Relaxed structures: Ni5SnAs2

The outermost plane of As on both faces of a (001) film of Ni5SnAs2 was replaced by P, Sb or Bi. The film has 16 atoms in its cell. They relaxed, at the in-plane lattice that an earlier step gave it.

A (001) film of Ni5SnAs2, about 11 Å thick (on the ordered crystal's own axes), relaxed in PBEsol (VASP):
16
Lattice="5.159 0 0 0 3.6837 0 0 0 23.2467" pbc="T T F"
As 2.579 1.842 6.551
Ni 1.388 0 7.561
Ni 3.771 0 7.561
Sn 0 1.842 8.681
Ni 2.579 1.842 8.89
Ni 1.323 0 10.146
Ni 3.836 0 10.146
As 2.579 1.842 11.197
As 0 0 12.049
Ni 1.256 1.842 13.101
Ni 3.903 1.842 13.101
Ni 0 0 14.357
Sn 2.579 0 14.565
Ni 1.192 1.842 15.686
Ni 3.967 1.842 15.686
As 0 0 16.695

A (001) film of Ni5SnAs2, about 11 Å thick (on the ordered crystal's own axes), with P for the outermost As, relaxed in PBEsol (VASP):
16
Lattice="5.159 0 0 0 3.6837 0 0 0 23.1445" pbc="T T F"
P 2.579 1.842 6.688
Ni 1.41 0 7.462
Ni 3.749 0 7.462
Sn 0 1.842 8.606
Ni 2.579 1.842 8.857
Ni 1.324 0 10.08
Ni 3.835 0 10.08
As 2.579 1.842 11.168
As 0 0 11.976
Ni 1.256 1.842 13.064
Ni 3.903 1.842 13.064
Ni 0 0 14.288
Sn 2.579 0 14.539
Ni 1.17 1.842 15.682
Ni 3.989 1.842 15.682
P 0 0 16.457

A (001) film of Ni5SnAs2, about 11 Å thick (on the ordered crystal's own axes), with Sb for the outermost As, relaxed in PBEsol (VASP):
16
Lattice="5.159 0 0 0 3.6837 0 0 0 23.1445" pbc="T T F"
Sb 2.579 1.842 6.211
Ni 1.371 0 7.548
Ni 3.788 0 7.548
Sn 0 1.842 8.647
Ni 2.579 1.842 8.814
Ni 1.319 0 10.121
Ni 3.84 0 10.121
As 2.579 1.842 11.116
As 0 0 12.028
Ni 1.26 1.842 13.023
Ni 3.899 1.842 13.023
Ni 0 0 14.33
Sn 2.579 0 14.498
Ni 1.209 1.842 15.597
Ni 3.95 1.842 15.597
Sb 0 0 16.934

A (001) film of Ni5SnAs2, about 11 Å thick (on the ordered crystal's own axes), with Bi for the outermost As, relaxed in PBEsol (VASP):
16
Lattice="5.159 0 0 0 3.6837 0 0 0 23.1445" pbc="T T F"
Bi 2.579 1.842 6.058
Ni 1.374 0 7.578
Ni 3.785 0 7.578
Sn 0 1.842 8.635
Ni 2.579 1.842 8.807
Ni 1.316 0 10.139
Ni 3.843 0 10.139
As 2.579 1.842 11.099
As 0 0 12.045
Ni 1.264 1.842 13.006
Ni 3.895 1.842 13.006
Ni 0 0 14.337
Sn 2.579 0 14.51
Ni 1.205 1.842 15.567
Ni 3.954 1.842 15.567
Bi 0 0 17.086
